Crystal record: Ge4SeTe3 (Pm)

The starting structure is that of GeTe (R3m), with 1/4 of the Te replaced by Se in one ordered arrangement.

HSE06: hybrid DFT (VASP), gave the structure
evGW0@r2SCAN: many-body GW (VASP), at the HSE06 geometry
r2SCAN: meta-GGA DFT (VASP), relaxed for itself
PET-MAD-S 1.6: machine-learned potential, relaxed for itself

Computing times, on virtual CPUs of a shared AMD EPYC server
Method | k-points | One run
HSE06 (VASP) | 4×2×3 | 6.6 min on 16 CPUs
r2SCAN (VASP) | 6×3×5 | 3.2 min on 2 CPUs
LMBJ (VASP) | 6×3×5 | 44 min on 1 CPU
B1WC (VASP) | 4×2×3 | 5.3 min on 12 CPUs
evGW0@r2SCAN (VASP) | 3×2×2 | 7.6 min on 16 CPUs
PET-MAD-S 1.6 | n/a | under 1 s on 1 CPU
One run is the wall time to compute the 8-atom cell from scratch, at fixed geometry with those k-points, plus any analysis of its bands, orbitals and charges, which differs between methods. Semilocal runs correct the energies, forces and stresses of HSE06 (VASP) for a coarse k-mesh, and a single run's time leaves them out.

The evGW0@r2SCAN k-mesh misses a band edge, which was reached by a step of 0.10 eV along the r2SCAN bands. Spin-orbit coupling is left out of the properties listed below, though the crystal holds Te. The HSE06 k-mesh is coarse, which can put its gap about 0.05 eV off. A review of the runs doubts the band gap from B1WC (VASP), as the step to a band edge, which was taken from another method's bands, may not hold here.

Monoclinic, Pm (No. 6), with a = 4.333 Å, b = 8.222 Å, c = 5.995 Å, β = 94.1°
Ge 2c (0.977, 0.240, 0.000), 1a (0.500, 0, 0.528), 1b (0.488, 1/2, 0.505)
Se 1a (0.571, 0, 0.961)
Te 2c (0.051, 0.249, 0.475), 1b (0.554, 1/2, 0.973)

Property | Method and value
Band gap (eV) | HSE06 gives 0.63, evGW0@r2SCAN gives 0.40, r2SCAN gives 0.48
Formation energy (eV/atom) | HSE06 gives −0.077, r2SCAN gives −0.061, PET-MAD-S 1.6 gives −0.062
Volume per atom (Å³) | HSE06 gives 26.62, r2SCAN gives 27.06, PET-MAD-S 1.6 gives 26.98
Bulk modulus (GPa) | PET-MAD-S 1.6 gives 31
Shear modulus (GPa) | PET-MAD-S 1.6 gives 22
Debye temperature from elasticity (K) | PET-MAD-S 1.6 gives 216

In HSE06 the gap is nearly direct. The hybrid B1WC in the program VASP disagrees on the band gap, giving 0.91 eV.

A sample of this composition has been made, with a cell that fits R3m (Shekhawat et al., 2021).

The polar vibrations of monochalcogenides of Ge, Sn or Pb are sensitive to the pseudopotential, the basis and, with a narrow gap or none, the k-mesh. Under one functional, two programs can differ on them by tens of cm⁻¹, and even on whether the cell is stable, so a difference between methods needn't come from the functional. At 0 K, PBEsol in the program GPAW finds no imaginary vibration at the zone centre.